Relaxed structures: TiB2

In TiB2, every Ti atom was replaced by Al or Mn. Each began in the structure of TiB2, and the atoms and the lattice relaxed within its symmetry.

MnB2 (P6/mmm), held on the lattice of TiB2, spin-polarized, relaxed in PBEsol (VASP):
{"group": "P6/mmm", "cell": {"a": 3.019, "c": 3.186}, "sites": [["B", "2d", "1/3", "2/3", 0.5], ["Mn", "1a", 0, 0, 0]]}

MnB2 (P6/mmm), held on the lattice of TiB2, spin-polarized, relaxed in r2SCAN (VASP) (doubtful):
{"group": "P6/mmm", "cell": {"a": 3.027, "c": 3.228}, "sites": [["B", "2d", "1/3", "2/3", 0.5], ["Mn", "1a", 0, 0, 0]]}
